Relaxed structures: Ru2Al3

Films of Ru2Al3 with (001) faces were cut to different thicknesses. Each has the bulk's composition, and bare surfaces. The in-plane lattice was held at the bulk's, and all atoms relaxed.

The (001) surface of Ru2Al3 (I4/mmm), 14.2 Å film, relaxed in PBEsol (Quantum ESPRESSO):
10
Lattice="3.0732 0 0 0 3.0732 0 0 0 25.6471" pbc="T T F"
Al 1.537 1.537 6.577
Ru 0 0 7.746
Al 1.537 1.537 9.295
Ru 0 0 10.779
Al 1.537 1.537 12.041
Al 0 0 13.606
Ru 1.537 1.537 14.868
Al 0 0 16.352
Ru 1.537 1.537 17.901
Al 0 0 19.07
